Relaxed structures: C6H3F3

Hydrostatic pressure was applied to C6H3F3. The atoms and the lattice relaxed at each pressure.

C6H3F3 (C2/c), relaxed in HSE06+D3 (VASP):
{"group": "C2/c", "cell": {"a": 8.131, "b": 10.774, "c": 7.212, "beta": 122.85}, "sites": [["C", "4e", 0, 0.0921, 0.75], ["C", "4e", 0, 0.3486, 0.75], ["C", "8f", 0.118, 0.2833, 0.7005], ["C", "8f", 0.1202, 0.1553, 0.7006], ["F", "4e", 0, 0.4728, 0.75], ["F", "8f", 0.2318, 0.3482, 0.6532], ["H", "4e", 0, 0.0082, 0.25], ["H", "8f", 0.2154, 0.1071, 0.6632]]}

C6H3F3 (C2/c), relaxed in rVV10 (our DFT code):
{"group": "C2/c", "cell": {"a": 8.025, "b": 10.798, "c": 7.09, "beta": 123.66}, "sites": [["C", "4e", 0, 0.3396, 0.25], ["C", "4e", 0, 0.4023, 0.75], ["C", "8f", 0.1704, 0.4681, 0.8029], ["C", "8f", 0.1726, 0.4033, 0.3024], ["F", "4e", 0, 0.2766, 0.75], ["F", "8f", 0.1646, 0.0978, 0.1457], ["H", "4e", 0, 0.239, 0.25], ["H", "8f", 0.1929, 0.1451, 0.6582]]}

C6H3F3 (C2/c), relaxed in r2SCAN+D3(BJ)-ATM (our DFT code):
{"group": "C2/c", "cell": {"a": 8.156, "b": 10.766, "c": 7.16, "beta": 124.35}, "sites": [["C", "4e", 0, 0.3393, 0.25], ["C", "4e", 0, 0.4036, 0.75], ["C", "8f", 0.1672, 0.469, 0.8021], ["C", "8f", 0.1693, 0.4027, 0.3018], ["F", "4e", 0, 0.2794, 0.75], ["F", "8f", 0.1725, 0.0963, 0.1478], ["H", "4e", 0, 0.239, 0.25], ["H", "8f", 0.1986, 0.1455, 0.6594]]}

C6H3F3 (C2/c), at 1 GPa, relaxed in HSE06+D3 (VASP):
{"group": "C2/c", "cell": {"a": 7.889, "b": 10.69, "c": 6.943, "beta": 122.9}, "sites": [["C", "4e", 0, 0.3373, 0.25], ["C", "4e", 0, 0.4046, 0.75], ["C", "8f", 0.1713, 0.4703, 0.8039], ["C", "8f", 0.1733, 0.4009, 0.3032], ["F", "4e", 0, 0.2794, 0.75], ["F", "8f", 0.1639, 0.0952, 0.1442], ["H", "4e", 0, 0.2364, 0.25], ["H", "8f", 0.1914, 0.1476, 0.6574]]}

C6H3F3 (C2/c), at 1 GPa, relaxed in rVV10 (our DFT code):
{"group": "C2/c", "cell": {"a": 7.789, "b": 10.728, "c": 6.694, "beta": 121.21}, "sites": [["C", "4e", 0, 0.3333, 0.25], ["C", "4e", 0, 0.4073, 0.75], ["C", "8f", 0.174, 0.4734, 0.809], ["C", "8f", 0.1764, 0.3972, 0.3082], ["F", "4e", 0, 0.2809, 0.75], ["F", "8f", 0.1573, 0.0931, 0.1326], ["H", "4e", 0, 0.2322, 0.25], ["H", "8f", 0.1864, 0.1515, 0.649]]}

C6H3F3 (C2/c), at 1 GPa, relaxed in r2SCAN+D3(BJ) (our DFT code):
{"group": "C2/c", "cell": {"a": 7.875, "b": 10.66, "c": 6.733, "beta": 122.43}, "sites": [["C", "4e", 0, 0.3338, 0.25], ["C", "4e", 0, 0.4068, 0.75], ["C", "8f", 0.1723, 0.4728, 0.8084], ["C", "8f", 0.1744, 0.3978, 0.3076], ["F", "4e", 0, 0.2816, 0.75], ["F", "8f", 0.1627, 0.0932, 0.1346], ["H", "4e", 0, 0.2327, 0.25], ["H", "8f", 0.1899, 0.151, 0.6502]]}

C6H3F3 (C2/c), at 1 GPa, relaxed in r2SCAN+D3(BJ)-ATM (our DFT code):
{"group": "C2/c", "cell": {"a": 7.897, "b": 10.665, "c": 6.758, "beta": 122.58}, "sites": [["C", "4e", 0, 0.334, 0.25], ["C", "4e", 0, 0.4068, 0.75], ["C", "8f", 0.1718, 0.4727, 0.8078], ["C", "8f", 0.174, 0.3979, 0.3072], ["F", "4e", 0, 0.2815, 0.75], ["F", "8f", 0.1635, 0.0934, 0.1357], ["H", "4e", 0, 0.233, 0.25], ["H", "8f", 0.1907, 0.1508, 0.6509]]}

C6H3F3 (C2/c), at 2 GPa, relaxed in HSE06+D3 (VASP):
{"group": "C2/c", "cell": {"a": 7.713, "b": 10.636, "c": 6.648, "beta": 121.38}, "sites": [["C", "4e", 0, 0.3339, 0.25], ["C", "4e", 0, 0.4069, 0.75], ["C", "8f", 0.1741, 0.4729, 0.8078], ["C", "8f", 0.1762, 0.3977, 0.3066], ["F", "4e", 0, 0.2812, 0.75], ["F", "8f", 0.1583, 0.0931, 0.1356], ["H", "4e", 0, 0.2327, 0.25], ["H", "8f", 0.1865, 0.151, 0.6521]]}

C6H3F3 (C2/c), at 2 GPa, relaxed in rVV10 (our DFT code):
{"group": "C2/c", "cell": {"a": 7.676, "b": 10.644, "c": 6.491, "beta": 120.35}, "sites": [["C", "4e", 0, 0.33, 0.25], ["C", "4e", 0, 0.4089, 0.75], ["C", "8f", 0.1759, 0.4754, 0.8124], ["C", "8f", 0.1783, 0.3943, 0.3111], ["F", "4e", 0, 0.2816, 0.75], ["F", "8f", 0.1537, 0.0918, 0.1254], ["H", "4e", 0, 0.2283, 0.25], ["H", "8f", 0.1832, 0.1549, 0.6449]]}

C6H3F3 (C2/c), at 2 GPa, relaxed in r2SCAN+D3(BJ) (our DFT code):
{"group": "C2/c", "cell": {"a": 7.666, "b": 10.607, "c": 6.43, "beta": 119.81}, "sites": [["C", "4e", 0, 0.329, 0.25], ["C", "4e", 0, 0.4108, 0.75], ["C", "8f", 0.1751, 0.477, 0.815], ["C", "8f", 0.1775, 0.393, 0.314], ["F", "4e", 0, 0.285, 0.75], ["F", "8f", 0.1572, 0.0896, 0.1209], ["H", "4e", 0, 0.2275, 0.25], ["H", "8f", 0.1846, 0.156, 0.6399]]}

C6H3F3 (C2/c), at 2 GPa, relaxed in r2SCAN+D3(BJ)-ATM (our DFT code):
{"group": "C2/c", "cell": {"a": 7.675, "b": 10.625, "c": 6.452, "beta": 119.82}, "sites": [["C", "4e", 0, 0.3294, 0.25], ["C", "4e", 0, 0.4107, 0.75], ["C", "8f", 0.1748, 0.4768, 0.8144], ["C", "8f", 0.1773, 0.3934, 0.3136], ["F", "4e", 0, 0.2851, 0.75], ["F", "8f", 0.1576, 0.0897, 0.1219], ["H", "4e", 0, 0.2281, 0.25], ["H", "8f", 0.185, 0.1555, 0.6405]]}

C6H3F3 (C2/c), at 3 GPa, relaxed in HSE06+D3 (VASP):
{"group": "C2/c", "cell": {"a": 7.626, "b": 10.555, "c": 6.466, "beta": 120.61}, "sites": [["C", "4e", 0, 0.3309, 0.25], ["C", "4e", 0, 0.4082, 0.75], ["C", "8f", 0.1756, 0.4746, 0.8108], ["C", "8f", 0.1777, 0.3952, 0.3093], ["F", "4e", 0, 0.2816, 0.75], ["F", "8f", 0.1555, 0.092, 0.129], ["H", "4e", 0, 0.2291, 0.25], ["H", "8f", 0.184, 0.154, 0.6479]]}

C6H3F3 (C2/c), at 3 GPa, relaxed in rVV10 (our DFT code):
{"group": "C2/c", "cell": {"a": 7.577, "b": 10.584, "c": 6.321, "beta": 119.28}, "sites": [["C", "4e", 0, 0.3275, 0.25], ["C", "4e", 0, 0.4102, 0.75], ["C", "8f", 0.1775, 0.477, 0.8162], ["C", "8f", 0.18, 0.392, 0.3147], ["F", "4e", 0, 0.2822, 0.75], ["F", "8f", 0.1508, 0.0907, 0.1173], ["H", "4e", 0, 0.2253, 0.25], ["H", "8f", 0.1805, 0.1574, 0.6394]]}

C6H3F3 (C2/c), at 3 GPa, relaxed in r2SCAN+D3(BJ)-ATM (our DFT code):
{"group": "C2/c", "cell": {"a": 7.55, "b": 10.567, "c": 6.273, "beta": 118.53}, "sites": [["C", "4e", 0, 0.3269, 0.25], ["C", "4e", 0, 0.4121, 0.75], ["C", "8f", 0.1766, 0.4785, 0.8186], ["C", "8f", 0.1792, 0.3911, 0.3174], ["F", "4e", 0, 0.2858, 0.75], ["F", "8f", 0.1542, 0.0886, 0.1132], ["H", "4e", 0, 0.2252, 0.25], ["H", "8f", 0.1817, 0.158, 0.6346]]}
